Relaxed structures: BiSbTe3

In BiSbTe3, every Te atom was replaced by S or Se. Each began in the structure of BiSbTe3, and the atoms and the lattice relaxed within its symmetry.

BiSbTe3 (Cm), unstable to distortion according to a learned potential, relaxed in PBE+D3(BJ) (Quantum ESPRESSO):
{"group": "Cm", "cell": {"a": 15.382, "b": 4.277, "c": 9.637, "beta": 94.21}, "sites": [["Bi", "2a", 0.0234, 0, 0.7955], ["Bi", "2a", 0.2734, 0.5, 0.7954], ["Sb", "2a", 0.2304, 0, 0.2002], ["Sb", "2a", 0.4792, 0.5, 0.2121], ["Te", "2a", 0.0697, 0.5, 0.3729], ["Te", "2a", 0.1352, 0.5, 0.9998], ["Te", "2a", 0.1722, 0, 0.6164], ["Te", "2a", 0.3267, 0.5, 0.3715], ["Te", "2a", 0.365, 0, 0.0077], ["Te", "2a", 0.4248, 0, 0.6284]]}

BiSbS3 (Cm), relaxed in PBE+D3(BJ) (Quantum ESPRESSO):
{"group": "Cm", "cell": {"a": 14.305, "b": 3.846, "c": 8.794, "beta": 94.13}, "sites": [["Bi", "2a", 0.0263, 0, 0.8022], ["Bi", "2a", 0.2718, 0.5, 0.7862], ["S", "2a", 0.0572, 0.5, 0.3613], ["S", "2a", 0.1462, 0.5, 0.9959], ["S", "2a", 0.1675, 0, 0.628], ["S", "2a", 0.3323, 0.5, 0.354], ["S", "2a", 0.3543, 0, 0.0089], ["S", "2a", 0.4298, 0, 0.6526], ["Sb", "2a", 0.2345, 0, 0.1996], ["Sb", "2a", 0.48, 0.5, 0.2111]]}

BiSbSe3 (Cm), unstable to distortion according to a learned potential, relaxed in PBE+D3(BJ) (Quantum ESPRESSO):
{"group": "Cm", "cell": {"a": 14.643, "b": 3.999, "c": 9.138, "beta": 93.92}, "sites": [["Bi", "2a", 0.0245, 0, 0.7987], ["Bi", "2a", 0.2715, 0.5, 0.7892], ["Sb", "2a", 0.2337, 0, 0.2], ["Sb", "2a", 0.4808, 0.5, 0.2132], ["Se", "2a", 0.0637, 0.5, 0.3689], ["Se", "2a", 0.1401, 0.5, 0.9978], ["Se", "2a", 0.1686, 0, 0.6205], ["Se", "2a", 0.3302, 0.5, 0.364], ["Se", "2a", 0.36, 0, 0.0071], ["Se", "2a", 0.4268, 0, 0.6406]]}
